Relaxed structures: IrAl

Films of IrAl with (110) faces were cut to different thicknesses. Each has the bulk's composition, and bare surfaces. The in-plane lattice was held at the bulk's, and all atoms relaxed.

The (110) surface of IrAl (Pm-3m), 4.2 Å film, relaxed in LDA (VASP):
4
Lattice="2.9778 0 0 0 4.2112 0 0 0 15.1057" pbc="T T F"
Al 1.489 0 6.447
Ir 0 2.106 6.56
Ir 0 0 8.546
Al 1.489 2.106 8.659

The (110) surface of IrAl (Pm-3m), 6.3 Å film, relaxed in LDA (VASP):
6
Lattice="2.9778 0 0 0 4.2112 0 0 0 17.2114" pbc="T T F"
Al 1.489 0 6.41
Ir 0 2.106 6.594
Ir 0 0 8.606
Al 1.489 2.106 8.606
Ir 0 2.106 10.617
Al 1.489 0 10.801

The (110) surface of IrAl (Pm-3m), 8.4 Å film, relaxed in LDA (VASP):
8
Lattice="2.9778 0 0 0 4.2112 0 0 0 19.3172" pbc="T T F"
Al 1.489 0 6.385
Ir 0 2.106 6.599
Ir 0 0 8.641
Al 1.489 2.106 8.593
Al 1.489 0 10.724
Ir 0 2.106 10.676
Ir 0 0 12.718
Al 1.489 2.106 12.932

The (110) surface of IrAl (Pm-3m), 10.5 Å film, relaxed in LDA (VASP):
10
Lattice="2.9778 0 0 0 4.2112 0 0 0 21.4229" pbc="T T F"
Al 1.489 0 6.377
Ir 0 2.106 6.601
Al 1.489 2.106 8.585
Ir 0 0 8.652
Al 1.489 0 10.711
Ir 0 2.106 10.711
Ir 0 0 12.771
Al 1.489 2.106 12.838
Ir 0 2.106 14.822
Al 1.489 0 15.046
